Crystal record: LaScGa2O6 (I-42m)

This crystal was modelled from LaLuAl2O6 (I-42m; itself made from LaAlO3 by substitution) by replacing Al by Sc, then replacing Sc by Ga, then replacing Lu by Sc.

How was it computed?
We optimised the atoms and lattice with plane-wave r2SCAN in our DFT code, keeping the symmetry. We then ran the hybrid HSE06 (our DFT code) on the result.

Computing times, on virtual CPUs of a shared Intel Xeon (Granite Rapids) server
Method | k-points | One run
r2SCAN (our DFT code) | 7×7×7 | 2 min on 1 CPU
r2SCAN (VASP) | 7×7×7 | not given
r2SCAN+rVV10 (our DFT code) | 7×7×7 | 45 s on 1 CPU
HSE06 (our DFT code) | 4×4×4 | 3.7 min on 1 CPU
One run is the wall time to compute the 10-atom cell from scratch, at fixed geometry with those k-points, plus any analysis of its bands, orbitals and charges, which differs between methods.

A machine-learned potential finds that this structure, once disturbed, distorts and gains at least 65 meV per atom.

What does the calculation predict?
Property | Method and value
Band gap (eV) | r2SCAN gives 3.61, HSE06 gives 4.75
Formation energy (eV/atom) | r2SCAN gives −2.812
Volume per atom (Å³) | r2SCAN gives 10.97
Harmonic-mean electron mass (m_e) | r2SCAN gives 1.538

In r2SCAN the gap is direct; the valence edge is mainly O p; the conduction edge is mainly Sc d.

What is known of its stability?
At 0 K, the machine-learned potential SevenNet-l3i5 finds it unstable, with imaginary vibration at the zone centre (down to 231i cm⁻¹).

Where are the atoms?
The crystal is tetragonal (I-42m). Its primitive cell in JSON:
{"lattice_angstrom": [[-2.6818, 2.6818, 3.8136], [2.6818, -2.6818, 3.8136], [2.6818, 2.6818, -3.8136]], "species": ["O", "O", "O", "O", "O", "O", "Ga", "Ga", "La", "Sc"], "fractional": [[0.5446, 0.5446, 0.6455], [0.8991, 0.8991, 0.3545], [0.1009, 0.4554, 0.0], [0.4554, 0.1009, 0.0], [0.5, 0.0, 0.5], [0.0, 0.5, 0.5], [0.75, 0.25, 0.5], [0.25, 0.75, 0.5], [0.0, 0.0, 0.0], [0.5, 0.5, 0.0]]}